Trigonal Li3MoO3Br3 from first principles

This crystal was derived from Li3MoO3F3 (R3) by replacing F by Br.

Method
The geometry is from HSE06 (VASP, 520 eV cutoff) under symmetry constraints. Single-point runs followed with TM (VASP). Values from r2SCAN (VASP) and the machine-learned potential PET-OMAD-S follow a separate relaxation.

Computing times, on virtual CPUs of a shared Intel Xeon server
Method | k-points | One run
HSE06 (VASP) | 3×3×3 | 7.6 min on 6 CPUs
r2SCAN (VASP) | 5×5×5 | 5.8 min on 2 CPUs
TM (VASP) | 5×5×5 | 10 min on 1 CPU
r2SCAN+rVV10 (VASP) | 5×5×5 | 9.9 min on 2 CPUs
DD-r2SCANH (VASP) | 3×3×3 | 2.2 min on 8 CPUs
HSE06+BSE (VASP) | 5×5×5 | 20 min on 16 CPUs
PET-OMAD-S | n/a | under 1 s on 1 CPU
One run is the wall time to compute the 10-atom cell from scratch, at fixed geometry with those k-points, plus any analysis of its bands, orbitals and charges, which differs between methods. One run of DD-r2SCANH (VASP) leaves out the run for its permittivity. Semilocal runs correct the energies, forces and stresses of HSE06 (VASP) for a coarse k-mesh, and a single run's time leaves them out. The time of a method with +BSE in its name includes its semilocal bands and screening, but not the run whose gap it borrows.

A machine-learned potential finds that this structure, once disturbed, distorts and gains at least 92 meV per atom. The formation energy's elemental references include the Br2 molecule. TM is Tao and Mo's meta-GGA, which comes from an expansion of the density matrix. TM typically makes a semiconductor's gap 1.0 eV too narrow. The HSE06 k-mesh is coarse, which can put its gap about 0.05 eV off.

Properties
Property | Method and value
Band gap (eV) | HSE06 gives 3.24, r2SCAN gives 2.20, TM gives 2.32
Formation energy (eV/atom) | HSE06 gives −1.624, r2SCAN gives −1.778
Volume per atom (Å³) | HSE06 gives 17.96, r2SCAN gives 17.38, PET-OMAD-S gives 17.01
Harmonic-mean electron mass (m_e) | r2SCAN gives 2.471

In HSE06 the gap is direct. The hybrid DD-r2SCANH in the program VASP disagrees on the band gap, giving 4.29 eV. Excitons were added by the Bethe-Salpeter equation (HSE06+BSE, in VASP), on r2SCAN bands moved rigidly to the gap of HSE06. In tests, such excitons' binding energies lay 10 to 90% above those of published calculations. The ions are held still. In a polar crystal their screening weakens the real binding, at times severalfold if it is well under 1 eV. HSE06's gap is often 1 to 3 eV too narrow in a wide-gap crystal, and about 1 eV in a thin film, which puts the excitons too low by as much, and an index up to 15% too high. In HSE06+BSE, the lowest direct exciton's binding energy is 0.96 eV and the lowest bright exciton's energy is 2.28 eV. The binding energy counts from the smallest direct gap, and that exciton is bright.

Stability
At 0 K, PET-OMAD-S finds it unstable, with imaginary vibration at the zone centre (down to 73i cm⁻¹).

Structure
Trigonal, R3 (No. 146, hexagonal axes), with a = 6.133 Å, c = 16.545 Å
Li 3a (0, 0, 0.0202), 3a (0, 0, 0.1861), 3a (0, 0, 0.5112)
O 9b (0.3781, 0.1078, 0.1063)
Br 9b (0.3212, 0.3431, 0.2793)
Mo 3a (0, 0, 0.7331)

Mo has 3 Br at 2.79 and 3 O at 1.74 Å.